Crystal record: In3Al3Sb2PAs3 (P31m)

In3Al3Sb2PAs3 was modelled from InAlPAs (P3m1; itself made from AlAs by substitution) by replacing 66.7% of the P by Sb in an ordered pattern.

Structure relaxed by PBEsol in our DFT code. Also run on that structure: the hybrid HSE06 (VASP). Relaxed separately: the machine-learned potential SevenNet-0.

Computing times, on virtual CPUs of a shared Intel Xeon (Granite Rapids) server
Method | k-points | One run
PBEsol (our DFT code) | 4×4×4 | 83 s on 1 CPU
HSE06 (VASP) | 2×2×2 | not given
SevenNet-0 | n/a | under 1 s on 1 CPU
One run is the wall time to compute the 12-atom cell from scratch, at fixed geometry with those k-points, plus any analysis of its bands, orbitals and charges, which differs between methods.

The formation energy's elemental references include orthorhombic P.

data_In3Al3Sb2PAs3
_symmetry_space_group_name_H-M 'P31m'
_symmetry_Int_Tables_number 157
_cell_length_a 7.325
_cell_length_b 7.325
_cell_length_c 6.949
_cell_angle_alpha 90
_cell_angle_beta 90
_cell_angle_gamma 120
loop_
_atom_site_label
_atom_site_fract_x
_atom_site_fract_y
_atom_site_fract_z
Al1 0 0.6932 0.0069
Sb1 0.3333 0.6667 0.8872
P1 0 0 0.8904
As1 0 0.6757 0.3612
In1 0.3333 0.6667 0.4836
In2 0 0 0.5196

Property | PBEsol | HSE06 | SevenNet-0
Band gap (eV) | 0.43 | 1.24 | n/a
Formation energy (eV/atom) | −0.227 | n/a | −0.283
Volume per atom (Å³) | 26.91 | n/a | 28.03
Bulk modulus (GPa) | 59 | n/a | 53

In PBEsol the gap is direct in this ordered cell; the valence edge is mainly As p and Sb p; the conduction edge is mainly In s and As s.

At 0 K, PBEsol finds no imaginary vibration at the zone centre. Its PBEsol energy of mixing from InAlPAs and InAlSbAs in the P3m1 structure is −10 meV/atom.